Relaxed structures from a DFT study of SnO2 (P42/mnm) with W on 4.17% of the Sn sites (1.1×10²¹ cm⁻³); periodic array of neutral dopants, at the undoped r2SCAN lattice

They can include metastable forms, forms that only their symmetry keeps from distorting, and reference structures, such as a clean host or a free molecule. Many lattices were held, and may come from another functional.

A doped cell (48 O, 23 Sn and 1 W atoms, net moment 1.2 μB), relaxed in r2SCAN on the undoped crystal's lattice:
72
Lattice="0 9.5187 0 -9.5187 0 0 4.7593 4.7593 9.6027" pbc="T T T"
Sn -4.759 0 0
W 0 0 0
O -8.129 1.389 0
O -3.304 1.452 0
O -6.233 3.285 0
O -1.452 3.304 0
Sn -4.759 4.759 0
Sn 0 4.759 0
O -8.066 6.215 0
O -3.285 6.233 0
O -6.215 8.066 0
O -1.389 8.129 0
O -5.701 0.917 1.594
O -0.899 0.899 1.551
Sn -7.138 2.381 1.61
Sn -2.379 2.379 1.595
O -8.602 3.818 1.594
O -3.835 3.835 1.594
O -5.684 5.684 1.594
O -0.917 5.701 1.594
Sn -7.14 7.14 1.595
Sn -2.381 7.138 1.61
O -8.62 8.62 1.551
O -3.818 8.602 1.594
O -6.214 3.305 3.202
O -1.444 3.292 3.192
Sn -4.759 4.759 3.195
Sn 0 4.759 3.2
O -3.305 6.214 3.202
O 1.444 6.227 3.192
O -6.227 8.075 3.192
O -1.45 8.068 3.196
Sn -4.759 9.519 3.2
Sn 0 9.519 3.218
O -3.292 10.963 3.192
O 1.45 10.969 3.196
Sn -2.38 2.38 4.801
Sn 2.38 2.38 4.801
O -3.832 3.832 4.794
O 0.925 3.834 4.801
O -5.687 5.687 4.794
O -0.925 5.685 4.801
Sn -2.38 7.139 4.801
Sn 2.38 7.139 4.801
O -3.834 8.593 4.801
O 0.927 8.591 4.809
O -5.685 10.444 4.801
O -0.927 10.446 4.809
O -6.21 3.309 6.407
O -1.468 3.315 6.411
Sn -4.759 4.759 6.385
Sn 0 4.759 6.403
O -3.309 6.21 6.407
O 1.468 6.203 6.411
O -6.203 8.051 6.411
O -1.454 8.064 6.4
Sn -4.759 9.519 6.403
Sn 0 9.519 6.408
O -3.315 10.986 6.411
O 1.454 10.973 6.4
O -0.941 5.676 8.009
Sn -2.378 7.14 7.992
Sn 2.38 7.138 8.008
O -3.842 8.577 8.009
O 0.925 8.594 8.009
O -0.925 10.443 8.009
O 3.842 10.46 8.009
Sn -2.38 11.899 8.008
Sn 2.378 11.897 7.992
O 0.941 13.361 8.009
O 3.861 5.658 8.052
O -3.861 13.379 8.052
